Relaxed structures: Ca8Y15PbO32

A second Pb atom was put on Y sites at different distances from the first, in Pb-doped CaY2O4. All runs used one cell of 56 atoms, in which the atoms and the lattice relaxed.

Ca8Y15PbO32 (R-3m), spin-polarized, relaxed in HSE06:
{"group": "R-3m", "cell": {"a": 13.589, "c": 16.608}, "sites": [["Ca", "6c", 0, 0, 0.3749], ["Ca", "18h", 0.0031, 0.5015, 0.3749], ["O", "6c", 0, 0, 0.2361], ["O", "18h", 0.0005, 0.5003, 0.2368], ["O", "18h", 0.0776, 0.1552, 0.9092], ["O", "18h", 0.092, 0.184, 0.421], ["O", "36i", 0.0185, 0.2592, 0.2456], ["Pb", "3a", 0, 0, 0], ["Y", "9e", 0, 0.5, 0], ["Y", "18g", 0, 0.2498, 0.5], ["Y", "18h", 0.0836, 0.1673, 0.1665]]}

Ca8Y15PbO32 (R-3m), spin-polarized, relaxed in PBEsol:
{"group": "R-3m", "cell": {"a": 13.529, "c": 16.525}, "sites": [["Ca", "6c", 0, 0, 0.3749], ["Ca", "18h", 0.0037, 0.5018, 0.375], ["O", "6c", 0, 0, 0.2363], ["O", "18h", 0.0006, 0.5003, 0.2371], ["O", "18h", 0.0784, 0.1567, 0.9087], ["O", "18h", 0.0918, 0.1836, 0.4209], ["O", "36i", 0.0183, 0.2591, 0.2457], ["Pb", "3a", 0, 0, 0], ["Y", "9e", 0, 0.5, 0], ["Y", "18g", 0, 0.2498, 0.5], ["Y", "18h", 0.0837, 0.1674, 0.1665]]}

Ca8Y15PbO32 (R-3m), spin-polarized, relaxed in r2SCAN:
{"group": "R-3m", "cell": {"a": 13.61, "c": 16.626}, "sites": [["Ca", "6c", 0, 0, 0.3749], ["Ca", "18h", 0.0033, 0.5017, 0.3749], ["O", "6c", 0, 0, 0.2362], ["O", "18h", 0.0006, 0.5003, 0.237], ["O", "18h", 0.0779, 0.1559, 0.9091], ["O", "18h", 0.0919, 0.1838, 0.4209], ["O", "36i", 0.0183, 0.2591, 0.2456], ["Pb", "3a", 0, 0, 0], ["Y", "9e", 0, 0.5, 0], ["Y", "18g", 0, 0.2498, 0.5], ["Y", "18h", 0.0837, 0.1673, 0.1665]]}

Ca8Y15PbO32 (R-3m), spin-polarized, relaxed in r2SCAN+rVV10:
{"group": "R-3m", "cell": {"a": 13.573, "c": 16.578}, "sites": [["Ca", "6c", 0, 0, 0.3748], ["Ca", "18h", 0.0034, 0.5017, 0.375], ["O", "6c", 0, 0, 0.2363], ["O", "18h", 0.0006, 0.5003, 0.2371], ["O", "18h", 0.0781, 0.1562, 0.9091], ["O", "18h", 0.0918, 0.1836, 0.4208], ["O", "36i", 0.0181, 0.259, 0.2456], ["Pb", "3a", 0, 0, 0], ["Y", "9e", 0, 0.5, 0], ["Y", "18g", 0, 0.2498, 0.5], ["Y", "18h", 0.0837, 0.1673, 0.1664]]}

Ca4Y7PbO16 (Cm), close pair, relaxed in HSE06:
{"group": "Cm", "cell": {"a": 13.605, "b": 13.596, "c": 9.607, "beta": 90.32}, "sites": [["Ca", "2a", 0.0017, 0.5, 0.4997], ["Ca", "2a", 0.0018, 0, 0.4953], ["Ca", "2a", 0.2472, 0.5, 0.2512], ["Ca", "2a", 0.2497, 0, 0.2542], ["Ca", "4b", 0.2533, 0.2512, 0.0024], ["Ca", "4b", 0.497, 0.2472, 0.7475], ["O", "2a", 0.105, 0, 0.1358], ["O", "2a", 0.1112, 0.5, 0.1126], ["O", "2a", 0.1406, 0.5, 0.6393], ["O", "2a", 0.1435, 0, 0.6158], ["O", "2a", 0.3639, 0, 0.637], ["O", "2a", 0.3647, 0.5, 0.6438], ["O", "2a", 0.3828, 0.5, 0.1083], ["O", "2a", 0.3884, 0, 0.1113], ["O", "4b", 0.0011, 0.3619, 0.3619], ["O", "4b", 0.0035, 0.3887, 0.8884], ["O", "4b", 0.1111, 0.2489, 0.1366], ["O", "4b", 0.1389, 0.251, 0.6129], ["O", "4b", 0.2497, 0.3627, 0.3899], ["O", "4b", 0.2507, 0.1403, 0.3867], ["O", "4b", 0.2527, 0.3909, 0.8647], ["O", "4b", 0.2626, 0.12, 0.8579], ["O", "4b", 0.3619, 0.251, 0.6089], ["O", "4b", 0.3884, 0.2489, 0.141], ["O", "4b", 0.4787, 0.3817, 0.8887], ["O", "4b", 0.4987, 0.3605, 0.3615], ["Pb", "2a", 0.1277, 0, 0.8733], ["Pb", "2a", 0.3731, 0.5, 0.8759], ["Y", "2a", 0.1242, 0.5, 0.8762], ["Y", "2a", 0.376, 0, 0.8741], ["Y", "4b", 0.125, 0.2494, 0.3748], ["Y", "4b", 0.2506, 0.3739, 0.6247], ["Y", "4b", 0.2512, 0.1246, 0.6237], ["Y", "4b", 0.3751, 0.2495, 0.3748], ["Y", "4b", 0.4993, 0.3749, 0.1259], ["Y", "4b", 0.4995, 0.125, 0.1252]]}

Ca4Y7PbO16 (Cm), close pair, relaxed in PBEsol:
{"group": "Cm", "cell": {"a": 13.54, "b": 13.542, "c": 9.564, "beta": 90.26}, "sites": [["Ca", "2a", 0.2498, 0.5, 0.7451], ["Ca", "2a", 0.2531, 0, 0.7485], ["Ca", "2a", 0.4983, 0.5, 0.5056], ["Ca", "2a", 0.4986, 0, 0.5002], ["Ca", "4b", 0.003, 0.2537, 0.2531], ["Ca", "4b", 0.2469, 0.2489, 0.9969], ["O", "2a", 0.1119, 0.5, 0.8879], ["O", "2a", 0.1167, 0, 0.8894], ["O", "2a", 0.1352, 0, 0.3593], ["O", "2a", 0.1363, 0.5, 0.363], ["O", "2a", 0.3571, 0.5, 0.3853], ["O", "2a", 0.36, 0, 0.3611], ["O", "2a", 0.3885, 0, 0.8872], ["O", "2a", 0.394, 0.5, 0.8637], ["O", "4b", 0.0012, 0.1394, 0.6385], ["O", "4b", 0.0192, 0.1196, 0.112], ["O", "4b", 0.1116, 0.251, 0.8593], ["O", "4b", 0.138, 0.249, 0.3909], ["O", "4b", 0.2367, 0.3789, 0.1417], ["O", "4b", 0.2484, 0.1107, 0.1353], ["O", "4b", 0.2494, 0.36, 0.6134], ["O", "4b", 0.2504, 0.1372, 0.6106], ["O", "4b", 0.3616, 0.2489, 0.3871], ["O", "4b", 0.3886, 0.251, 0.8634], ["O", "4b", 0.4967, 0.1113, 0.1117], ["O", "4b", 0.499, 0.1377, 0.6377], ["Pb", "2a", 0.1268, 0, 0.1245], ["Pb", "2a", 0.3728, 0.5, 0.1261], ["Y", "2a", 0.1246, 0.5, 0.1254], ["Y", "2a", 0.3761, 0, 0.124], ["Y", "4b", 0.0002, 0.1253, 0.874], ["Y", "4b", 0.0005, 0.375, 0.8748], ["Y", "4b", 0.1249, 0.2506, 0.6252], ["Y", "4b", 0.2492, 0.3754, 0.3758], ["Y", "4b", 0.2496, 0.1261, 0.3756], ["Y", "4b", 0.375, 0.2506, 0.6251]]}

Ca4Y7PbO16 (Cm), close pair, relaxed in r2SCAN:
{"group": "Cm", "cell": {"a": 13.622, "b": 13.619, "c": 9.62, "beta": 90.28}, "sites": [["Ca", "2a", 0.0016, 0.5, 0.4997], ["Ca", "2a", 0.0018, 0, 0.495], ["Ca", "2a", 0.2471, 0.5, 0.2512], ["Ca", "2a", 0.2501, 0, 0.2545], ["Ca", "4b", 0.2532, 0.2513, 0.0027], ["Ca", "4b", 0.4971, 0.2468, 0.7472], ["O", "2a", 0.1056, 0, 0.1361], ["O", "2a", 0.1114, 0.5, 0.1127], ["O", "2a", 0.1402, 0.5, 0.639], ["O", "2a", 0.1431, 0, 0.6154], ["O", "2a", 0.3639, 0, 0.637], ["O", "2a", 0.3648, 0.5, 0.6424], ["O", "2a", 0.383, 0.5, 0.1093], ["O", "2a", 0.3882, 0, 0.1118], ["O", "4b", 0.0011, 0.3621, 0.3622], ["O", "4b", 0.0033, 0.3886, 0.8883], ["O", "4b", 0.1114, 0.249, 0.1364], ["O", "4b", 0.1386, 0.251, 0.613], ["O", "4b", 0.2497, 0.3628, 0.3895], ["O", "4b", 0.2506, 0.1401, 0.3866], ["O", "4b", 0.2522, 0.3902, 0.8647], ["O", "4b", 0.2628, 0.1205, 0.8583], ["O", "4b", 0.362, 0.251, 0.6091], ["O", "4b", 0.3884, 0.249, 0.1407], ["O", "4b", 0.4796, 0.381, 0.8883], ["O", "4b", 0.4988, 0.3607, 0.3616], ["Pb", "2a", 0.1274, 0, 0.8736], ["Pb", "2a", 0.3732, 0.5, 0.8757], ["Y", "2a", 0.124, 0.5, 0.8761], ["Y", "2a", 0.3756, 0, 0.8744], ["Y", "4b", 0.125, 0.2493, 0.3749], ["Y", "4b", 0.2506, 0.3739, 0.6246], ["Y", "4b", 0.251, 0.1246, 0.624], ["Y", "4b", 0.3751, 0.2495, 0.3748], ["Y", "4b", 0.4995, 0.125, 0.1252], ["Y", "4b", 0.4996, 0.3748, 0.1259]]}

Ca4Y7PbO16 (Cm), close pair, relaxed in r2SCAN+rVV10:
{"group": "Cm", "cell": {"a": 13.583, "b": 13.583, "c": 9.59, "beta": 90.27}, "sites": [["Ca", "2a", 0.2498, 0.5, 0.7455], ["Ca", "2a", 0.2529, 0, 0.7487], ["Ca", "2a", 0.4984, 0, 0.5002], ["Ca", "2a", 0.4984, 0.5, 0.505], ["Ca", "4b", 0.0028, 0.2532, 0.2528], ["Ca", "4b", 0.2469, 0.2486, 0.9973], ["O", "2a", 0.112, 0.5, 0.8879], ["O", "2a", 0.1171, 0, 0.8907], ["O", "2a", 0.135, 0, 0.3578], ["O", "2a", 0.1361, 0.5, 0.3631], ["O", "2a", 0.3571, 0.5, 0.3847], ["O", "2a", 0.3598, 0, 0.3611], ["O", "2a", 0.3884, 0, 0.8871], ["O", "2a", 0.3942, 0.5, 0.8639], ["O", "4b", 0.0012, 0.1392, 0.6384], ["O", "4b", 0.0204, 0.1191, 0.1121], ["O", "4b", 0.1117, 0.251, 0.8595], ["O", "4b", 0.1379, 0.249, 0.3906], ["O", "4b", 0.2373, 0.3794, 0.1414], ["O", "4b", 0.2478, 0.1099, 0.1351], ["O", "4b", 0.2494, 0.36, 0.6135], ["O", "4b", 0.2503, 0.1371, 0.6106], ["O", "4b", 0.3615, 0.249, 0.3868], ["O", "4b", 0.3885, 0.251, 0.8638], ["O", "4b", 0.4967, 0.1115, 0.1119], ["O", "4b", 0.4989, 0.1377, 0.6376], ["Pb", "2a", 0.1268, 0, 0.1244], ["Pb", "2a", 0.3727, 0.5, 0.1263], ["Y", "2a", 0.1244, 0.5, 0.1255], ["Y", "2a", 0.3759, 0, 0.1239], ["Y", "4b", 0.0004, 0.1252, 0.8744], ["Y", "4b", 0.0005, 0.375, 0.8748], ["Y", "4b", 0.1249, 0.2505, 0.6252], ["Y", "4b", 0.2491, 0.3754, 0.3759], ["Y", "4b", 0.2493, 0.1261, 0.3753], ["Y", "4b", 0.3749, 0.2507, 0.6251]]}

Ca4Y7PbO16 (C2), middle pair, relaxed in HSE06:
{"group": "C2", "cell": {"a": 13.58, "b": 13.612, "c": 9.615, "beta": 90.32}, "sites": [["Ca", "4c", 0.1234, 0.6262, 0.8737], ["Ca", "4c", 0.1242, 0.1239, 0.8784], ["Ca", "4c", 0.1284, 0.8722, 0.6259], ["Ca", "4c", 0.1297, 0.3778, 0.6244], ["O", "4c", 0.0091, 0.3756, 0.2291], ["O", "4c", 0.0127, 0.8746, 0.236], ["O", "4c", 0.0134, 0.6252, 0.2625], ["O", "4c", 0.0182, 0.1246, 0.2394], ["O", "4c", 0.119, 0.4857, 0.0095], ["O", "4c", 0.1201, 0.2671, 0.0082], ["O", "4c", 0.1226, 0.5135, 0.4838], ["O", "4c", 0.1235, 0.7357, 0.4861], ["O", "4c", 0.126, 0.7631, 0.0129], ["O", "4c", 0.1275, 0.9845, 0.0117], ["O", "4c", 0.1385, 0.2471, 0.4802], ["O", "4c", 0.1402, 0.0033, 0.4822], ["O", "4c", 0.2343, 0.376, 0.2314], ["O", "4c", 0.2361, 0.6241, 0.2614], ["O", "4c", 0.2367, 0.8737, 0.2339], ["O", "4c", 0.2376, 0.1261, 0.2607], ["Pb", "2a", 0, 0.3752, 0], ["Pb", "2b", 0, 0.1233, 0.5], ["Y", "2a", 0, 0.8755, 0], ["Y", "2b", 0, 0.6256, 0.5], ["Y", "4c", 0.1248, 0.7506, 0.2511], ["Y", "4c", 0.1248, 0.2489, 0.2501], ["Y", "4c", 0.125, 0.5009, 0.251], ["Y", "4c", 0.1253, 0.9997, 0.2503], ["Y", "4c", 0.2495, 0.8748, 0.0014], ["Y", "4c", 0.25, 0.6253, 0.5005]]}

Ca4Y7PbO16 (C2), middle pair, relaxed in PBEsol:
{"group": "C2", "cell": {"a": 13.516, "b": 13.557, "c": 9.574, "beta": 90.27}, "sites": [["Ca", "4c", 0.1237, 0.6267, 0.8732], ["Ca", "4c", 0.1247, 0.1234, 0.8785], ["Ca", "4c", 0.1283, 0.8718, 0.6262], ["Ca", "4c", 0.13, 0.3783, 0.6243], ["O", "4c", 0.0089, 0.3757, 0.232], ["O", "4c", 0.0123, 0.8746, 0.2363], ["O", "4c", 0.0131, 0.6252, 0.2624], ["O", "4c", 0.0175, 0.1245, 0.2387], ["O", "4c", 0.1206, 0.4872, 0.0094], ["O", "4c", 0.1215, 0.2655, 0.0083], ["O", "4c", 0.1228, 0.5135, 0.484], ["O", "4c", 0.1236, 0.736, 0.4863], ["O", "4c", 0.1259, 0.7629, 0.0126], ["O", "4c", 0.1272, 0.9847, 0.0118], ["O", "4c", 0.1387, 0.2477, 0.481], ["O", "4c", 0.1404, 0.0024, 0.4829], ["O", "4c", 0.2346, 0.3759, 0.232], ["O", "4c", 0.2364, 0.6241, 0.2612], ["O", "4c", 0.2367, 0.8738, 0.2343], ["O", "4c", 0.2375, 0.1261, 0.2611], ["Pb", "2a", 0, 0.3752, 0], ["Pb", "2b", 0, 0.1234, 0.5], ["Y", "2a", 0, 0.8755, 0], ["Y", "2b", 0, 0.6257, 0.5], ["Y", "4c", 0.1246, 0.2489, 0.2506], ["Y", "4c", 0.1247, 0.7506, 0.2512], ["Y", "4c", 0.1249, 0.9996, 0.2507], ["Y", "4c", 0.1252, 0.501, 0.2512], ["Y", "4c", 0.2493, 0.8748, 0.0013], ["Y", "4c", 0.2497, 0.1253, 0.4999]]}

Ca4Y7PbO16 (C2), middle pair, relaxed in r2SCAN:
{"group": "C2", "cell": {"a": 13.596, "b": 13.635, "c": 9.629, "beta": 90.28}, "sites": [["Ca", "4c", 0.1236, 0.6264, 0.8735], ["Ca", "4c", 0.1245, 0.1238, 0.8786], ["Ca", "4c", 0.1283, 0.872, 0.6261], ["Ca", "4c", 0.1297, 0.3781, 0.6244], ["O", "4c", 0.0089, 0.3757, 0.2305], ["O", "4c", 0.0124, 0.8746, 0.2363], ["O", "4c", 0.0132, 0.6252, 0.2623], ["O", "4c", 0.0177, 0.1245, 0.239], ["O", "4c", 0.1197, 0.4864, 0.0094], ["O", "4c", 0.1207, 0.2664, 0.0083], ["O", "4c", 0.1227, 0.5134, 0.484], ["O", "4c", 0.1236, 0.7359, 0.4862], ["O", "4c", 0.1259, 0.7629, 0.0127], ["O", "4c", 0.1274, 0.9847, 0.0117], ["O", "4c", 0.1384, 0.2475, 0.4808], ["O", "4c", 0.1403, 0.0028, 0.4827], ["O", "4c", 0.2345, 0.3759, 0.2318], ["O", "4c", 0.2363, 0.6241, 0.2612], ["O", "4c", 0.2367, 0.8738, 0.2341], ["O", "4c", 0.2376, 0.1261, 0.2608], ["Pb", "2a", 0, 0.3752, 0], ["Pb", "2b", 0, 0.1232, 0.5], ["Y", "2a", 0, 0.8755, 0], ["Y", "2b", 0, 0.6257, 0.5], ["Y", "4c", 0.1246, 0.2489, 0.2504], ["Y", "4c", 0.1248, 0.7506, 0.2512], ["Y", "4c", 0.125, 0.9997, 0.2505], ["Y", "4c", 0.1251, 0.5009, 0.2511], ["Y", "4c", 0.2494, 0.8748, 0.0013], ["Y", "4c", 0.2498, 0.1253, 0.4998]]}

Ca4Y7PbO16 (C2), middle pair, relaxed in r2SCAN+rVV10:
{"group": "C2", "cell": {"a": 13.554, "b": 13.599, "c": 9.601, "beta": 90.27}, "sites": [["Ca", "4c", 0.1237, 0.6264, 0.8735], ["Ca", "4c", 0.1247, 0.1238, 0.8788], ["Ca", "4c", 0.1284, 0.8718, 0.6264], ["Ca", "4c", 0.1296, 0.3782, 0.6245], ["O", "4c", 0.0087, 0.3757, 0.2306], ["O", "4c", 0.0122, 0.8746, 0.2364], ["O", "4c", 0.013, 0.6252, 0.2622], ["O", "4c", 0.0174, 0.1245, 0.2389], ["O", "4c", 0.1197, 0.4865, 0.0092], ["O", "4c", 0.1206, 0.2662, 0.0082], ["O", "4c", 0.1227, 0.5134, 0.4841], ["O", "4c", 0.1237, 0.736, 0.4863], ["O", "4c", 0.126, 0.7627, 0.0126], ["O", "4c", 0.1274, 0.9848, 0.0117], ["O", "4c", 0.1382, 0.2476, 0.481], ["O", "4c", 0.1403, 0.0025, 0.4829], ["O", "4c", 0.2345, 0.3759, 0.2319], ["O", "4c", 0.2364, 0.6241, 0.2609], ["O", "4c", 0.2369, 0.8738, 0.2343], ["O", "4c", 0.2375, 0.1262, 0.2608], ["Pb", "2a", 0, 0.3752, 0], ["Pb", "2b", 0, 0.1231, 0.5], ["Y", "2a", 0, 0.8755, 0], ["Y", "2b", 0, 0.6257, 0.5], ["Y", "4c", 0.1243, 0.249, 0.2505], ["Y", "4c", 0.1248, 0.7506, 0.2512], ["Y", "4c", 0.1249, 0.9997, 0.2506], ["Y", "4c", 0.125, 0.5009, 0.251], ["Y", "4c", 0.2495, 0.8747, 0.0014], ["Y", "4c", 0.2497, 0.1253, 0.4999]]}

Ca4Y7PbO16 (C2/m), far pair, relaxed in HSE06:
{"group": "C2/m", "cell": {"a": 13.576, "b": 13.603, "c": 9.62, "beta": 90.18}, "sites": [["Ca", "4i", 0.1258, 0.5, 0.1203], ["Ca", "4i", 0.1261, 0, 0.1239], ["Ca", "8j", 0.1271, 0.2485, 0.3724], ["O", "4i", 0.0096, 0, 0.7316], ["O", "4i", 0.0172, 0.5, 0.7597], ["O", "4i", 0.2342, 0, 0.735], ["O", "4i", 0.2378, 0.5, 0.7382], ["O", "8j", 0.0128, 0.2498, 0.7634], ["O", "8j", 0.1174, 0.1089, 0.5101], ["O", "8j", 0.124, 0.137, 0.9849], ["O", "8j", 0.1263, 0.3598, 0.9878], ["O", "8j", 0.1415, 0.3784, 0.5174], ["O", "8j", 0.2361, 0.2478, 0.7655], ["Pb", "2c", 0, 0, 0.5], ["Pb", "2d", 0, 0.5, 0.5], ["Y", "4e", 0.25, 0.25, 0], ["Y", "4g", 0, 0.2513, 0], ["Y", "4i", 0.2498, 0.5, 0.5018], ["Y", "8j", 0.1246, 0.126, 0.7506], ["Y", "8j", 0.125, 0.3754, 0.7507]]}

Ca4Y7PbO16 (C2/m), far pair, relaxed in PBEsol:
{"group": "C2/m", "cell": {"a": 13.514, "b": 13.549, "c": 9.576, "beta": 90.24}, "sites": [["Ca", "4i", 0.1261, 0.5, 0.1197], ["Ca", "4i", 0.1267, 0, 0.1235], ["Ca", "8j", 0.1272, 0.2484, 0.3716], ["O", "4i", 0.0096, 0, 0.7346], ["O", "4i", 0.0165, 0.5, 0.7606], ["O", "4i", 0.2348, 0, 0.7358], ["O", "4i", 0.2375, 0.5, 0.7381], ["O", "8j", 0.0125, 0.2497, 0.7633], ["O", "8j", 0.1191, 0.1102, 0.5101], ["O", "8j", 0.1242, 0.1369, 0.9854], ["O", "8j", 0.1262, 0.3601, 0.9878], ["O", "8j", 0.1412, 0.3778, 0.5167], ["O", "8j", 0.2361, 0.248, 0.7653], ["Pb", "2c", 0, 0, 0.5], ["Pb", "2d", 0, 0.5, 0.5], ["Y", "4e", 0.25, 0.25, 0], ["Y", "4g", 0, 0.2512, 0], ["Y", "4i", 0.2492, 0.5, 0.5012], ["Y", "8j", 0.1246, 0.3754, 0.7504], ["Y", "8j", 0.1247, 0.126, 0.7508]]}

Ca4Y7PbO16 (C2/m), far pair, relaxed in r2SCAN:
{"group": "C2/m", "cell": {"a": 13.592, "b": 13.626, "c": 9.634, "beta": 90.23}, "sites": [["Ca", "4i", 0.126, 0.5, 0.1201], ["Ca", "4i", 0.1264, 0, 0.1238], ["Ca", "8j", 0.1272, 0.2483, 0.372], ["O", "4i", 0.0095, 0, 0.7329], ["O", "4i", 0.0167, 0.5, 0.7601], ["O", "4i", 0.2346, 0, 0.7355], ["O", "4i", 0.2377, 0.5, 0.7381], ["O", "8j", 0.0126, 0.2497, 0.7633], ["O", "8j", 0.1182, 0.1095, 0.5101], ["O", "8j", 0.1241, 0.1369, 0.9852], ["O", "8j", 0.1262, 0.3601, 0.9878], ["O", "8j", 0.1413, 0.378, 0.5169], ["O", "8j", 0.2361, 0.2479, 0.7653], ["Pb", "2c", 0, 0, 0.5], ["Pb", "2d", 0, 0.5, 0.5], ["Y", "4e", 0.25, 0.25, 0], ["Y", "4g", 0, 0.2513, 0], ["Y", "4i", 0.2494, 0.5, 0.5014], ["Y", "8j", 0.1246, 0.126, 0.7507], ["Y", "8j", 0.1247, 0.3754, 0.7505]]}

Ca4Y7PbO16 (C2/m), far pair, relaxed in r2SCAN+rVV10:
{"group": "C2/m", "cell": {"a": 13.551, "b": 13.589, "c": 9.606, "beta": 90.26}, "sites": [["Ca", "4i", 0.1262, 0.5, 0.12], ["Ca", "4i", 0.1263, 0, 0.1237], ["Ca", "8j", 0.1273, 0.2481, 0.372], ["O", "4i", 0.0093, 0, 0.733], ["O", "4i", 0.0164, 0.5, 0.7601], ["O", "4i", 0.2347, 0, 0.7357], ["O", "4i", 0.2378, 0.5, 0.7382], ["O", "8j", 0.0124, 0.2497, 0.7631], ["O", "8j", 0.1182, 0.1096, 0.51], ["O", "8j", 0.1241, 0.1368, 0.9853], ["O", "8j", 0.1262, 0.3602, 0.9878], ["O", "8j", 0.1413, 0.3778, 0.5167], ["O", "8j", 0.2362, 0.248, 0.7651], ["Pb", "2c", 0, 0, 0.5], ["Pb", "2d", 0, 0.5, 0.5], ["Y", "4e", 0.25, 0.25, 0], ["Y", "4g", 0, 0.2513, 0], ["Y", "4i", 0.2494, 0.5, 0.5013], ["Y", "8j", 0.1245, 0.126, 0.7506], ["Y", "8j", 0.1246, 0.3754, 0.7504]]}
